Computed properties of Y5Si3B (P63/mcm)

Y5Si3B was modelled from Y5Si3C (P63/mcm) by replacing C by B.

How was it computed?
Structure relaxed by PBE in a DFT program. Relaxed separately: the machine-learned potential PET-MAD-S 1.6 and r2SCAN.

Computing times, on virtual CPUs of a shared Intel Xeon (Granite Rapids) server
Method | k-points | One run
PBE | 5×5×5 | 2.8 min on 1 CPU
r2SCAN | 5×5×5 | 1.8 min on 1 CPU
PET-MAD-S 1.6 | n/a | under 1 s on 1 CPU
One run is the wall time to compute the 18-atom cell from scratch, at fixed geometry with those k-points, plus any analysis of its bands, orbitals and charges, which differs between methods.

A machine-learned potential finds that this structure, once disturbed, distorts and gains at least 8 meV per atom. The density of states is a broadened average over interpolated bands, and can be 20% or more from the value at the Fermi level itself. A review of the runs doubts the density of states, as the average over energy may be far from the value at the Fermi level itself, and can even change the other way.

Where are the atoms?
The crystal is hexagonal (P63/mcm). Its primitive cell in extended XYZ format, in Å:
18
Lattice="7.4057 4.2757 0 -7.4057 4.2757 0 0 0 6.3525" pbc="T T T"
B 0 0 3.176
B 0 0 0
Si 2.958 1.708 1.588
Si -2.958 1.708 1.588
Si 0 5.136 1.588
Si 4.448 2.568 4.764
Si -4.448 2.568 4.764
Si 0 3.416 4.764
Y -2.469 4.276 3.176
Y 2.469 4.276 3.176
Y 2.469 4.276 0
Y -2.469 4.276 0
Y 5.631 3.251 1.588
Y -5.631 3.251 1.588
Y 0 2.049 1.588
Y 1.775 1.025 4.764
Y -1.775 1.025 4.764
Y 0 6.502 4.764

What is known of its stability?
At 0 K, PBE finds it unstable, with imaginary vibration at the zone centre (down to 34i cm⁻¹).

What does the calculation predict?
Property | Method and value
Formation energy (eV/atom) | PBE gives −0.570, PET-MAD-S 1.6 gives −0.653, r2SCAN gives −0.640
Volume per atom (Å³) | PBE gives 22.35, PET-MAD-S 1.6 gives 22.63, r2SCAN gives 22.48
Density of states within 0.4 eV of E_F (states/eV per atom) | PBE gives 0.70, r2SCAN gives 0.63
Highest phonon at Γ (cm⁻¹) | PBE gives 387, PET-MAD-S 1.6 gives 414

It has no band gap in PBE, and the states at the Fermi level are mainly Y d.